Relaxed structures: FeCo

Films of FeCo with (11-20) faces were cut to different thicknesses. Each has the bulk's composition, and bare surfaces. The in-plane lattice was held at the bulk's, and all atoms relaxed.

The (11-20) surface of FeCo (P-6m2), 4.8 Å film, relaxed in PBEsol (VASP) (doubtful):
8
Lattice="3.8622 0 0 0 4.1965 0 0 0 16.6323" pbc="T T F"
Co 1.931 0.754 6.572
Fe 0 2.034 6.647
Co 1.931 2.858 7.708
Fe 0 4.145 7.693
Co 1.931 0.76 8.924
Fe 0 2.047 8.939
Fe 0 4.133 9.986
Co 1.931 2.852 10.06

The (11-20) surface of FeCo (P-6m2), 6.1 Å film, relaxed in PBEsol (VASP) (doubtful):
10
Lattice="3.8622 0 0 0 4.1965 0 0 0 17.843" pbc="T T F"
Co 1.931 0.725 6.589
Fe 0 2.057 6.633
Co 1.931 2.841 7.691
Fe 0 4.153 7.701
Co 1.931 0.718 8.922
Fe 0 2.11 8.922
Fe 0 4.153 10.142
Co 1.931 2.841 10.152
Fe 0 2.057 11.21
Co 1.931 0.725 11.254

The (11-20) surface of FeCo (P-6m2), 7.3 Å film, relaxed in PBEsol (VASP) (doubtful):
12
Lattice="3.8622 0 0 0 4.1965 0 0 0 19.0538" pbc="T T F"
Co 1.931 0.73 6.586
Fe 0 2.065 6.633
Co 1.931 2.844 7.701
Fe 0 4.147 7.692
Co 1.931 0.711 8.906
Fe 0 2.092 8.923
Co 1.931 2.809 10.148
Fe 0 4.19 10.13
Co 1.931 0.746 11.353
Fe 0 2.049 11.362
Fe 0 4.163 12.42
Co 1.931 2.828 12.467

The (11-20) surface of FeCo (P-6m2), 8.5 Å film, relaxed in PBEsol (VASP) (doubtful):
14
Lattice="3.8622 0 0 0 4.1965 0 0 0 20.2646" pbc="T T F"
Co 1.931 0.733 6.58
Fe 0 2.06 6.631
Co 1.931 2.846 7.698
Fe 0 4.153 7.697
Co 1.931 0.713 8.919
Fe 0 2.089 8.91
Co 1.931 2.797 10.132
Fe 0 4.189 10.132
Co 1.931 0.713 11.346
Fe 0 2.089 11.355
Co 1.931 2.846 12.567
Fe 0 4.153 12.567
Fe 0 2.06 13.634
Co 1.931 0.733 13.685
